Relaxed structures: Ba3ZrSn2O9

In Ba3ZrSn2O9, one Ba atom in 6 (site 1 of 2) was replaced by K, Sr or La. All runs used one cell of 30 atoms, in which the atoms and the lattice relaxed.

K substituting for Ba (site 1 of 2) in Ba3ZrSn2O9 (P4/mmm), 1 in 6, spin-polarized, relaxed in PBEsol (VASP):
{"group": "I4mm", "cell": {"a": 5.878, "c": 24.833}, "sites": [["Ba", "2a", 0, 0, 0.2608], ["Ba", "2a", 0, 0, 0.4282], ["Ba", "2a", 0, 0, 0.597], ["Ba", "2a", 0, 0, 0.7621], ["Ba", "2a", 0, 0, 0.929], ["K", "2a", 0, 0, 0.097], ["O", "4b", 0, 0.5, 0.0962], ["O", "4b", 0, 0.5, 0.262], ["O", "4b", 0, 0.5, 0.4274], ["O", "8c", 0.2458, 0.2458, 0.6808], ["O", "8c", 0.2467, 0.2467, 0.5097], ["O", "8c", 0.2499, 0.2499, 0.3448], ["Sn", "4b", 0, 0.5, 0.1782], ["Sn", "4b", 0, 0.5, 0.345], ["Zr", "4b", 0, 0.5, 0.0135]]}

Sr substituting for Ba (site 1 of 2) in Ba3ZrSn2O9 (P4/mmm), 1 in 6, relaxed in PBEsol (VASP):
{"group": "I4mm", "cell": {"a": 5.872, "c": 24.757}, "sites": [["Ba", "2a", 0, 0, 0.2615], ["Ba", "2a", 0, 0, 0.4279], ["Ba", "2a", 0, 0, 0.5963], ["Ba", "2a", 0, 0, 0.7622], ["Ba", "2a", 0, 0, 0.9286], ["O", "4b", 0, 0.5, 0.0963], ["O", "4b", 0, 0.5, 0.2617], ["O", "4b", 0, 0.5, 0.428], ["O", "8c", 0.2466, 0.2466, 0.1771], ["O", "8c", 0.2487, 0.2487, 0.013], ["O", "8c", 0.2498, 0.2498, 0.8449], ["Sn", "4b", 0, 0.5, 0.1786], ["Sn", "4b", 0, 0.5, 0.3451], ["Sr", "2a", 0, 0, 0.0982], ["Zr", "4b", 0, 0.5, 0.0129]]}

La substituting for Ba (site 1 of 2) in Ba3ZrSn2O9 (P4/mmm), 1 in 6, relaxed in PBEsol (VASP):
30
Lattice="-4.1822 4.1539 -0.006 -4.1822 -4.1539 -0.006 4.2001 0 12.4961" pbc="T T T"
O -4.446 2.077 0.175
O -6.277 -0.233 0.343
Zr -4.177 -0.002 0.314
Zr 0.006 0.002 0.32
O -2.095 0.233 0.349
O -3.822 -2.077 0.733
O -0.132 -0.375 2.375
O -4.315 0.374 2.369
Ba -2.093 2.077 2.408
La -1.968 -2.077 2.47
O -4.166 -2.077 4.062
O -2.087 -0.233 4.27
O -6.269 0.233 4.264
Sn -4.171 -0.001 4.432
Sn 0.011 0.001 4.438
O -4.029 2.077 4.641
Ba -2.078 -2.077 6.543
O -4.201 -0.198 6.498
O -0.019 0.198 6.504
Ba -2.108 2.077 6.615
O -0.06 -2.077 8.459
O 2.082 -0.055 8.637
Sn -4.191 0.001 8.626
Sn -0.009 -0.001 8.632
O -2.101 0.055 8.631
O 0.035 2.077 8.83
Ba -2.114 -2.077 10.634
Ba -2.086 2.077 10.661
O 0 -0.201 10.763
O -4.182 0.201 10.757
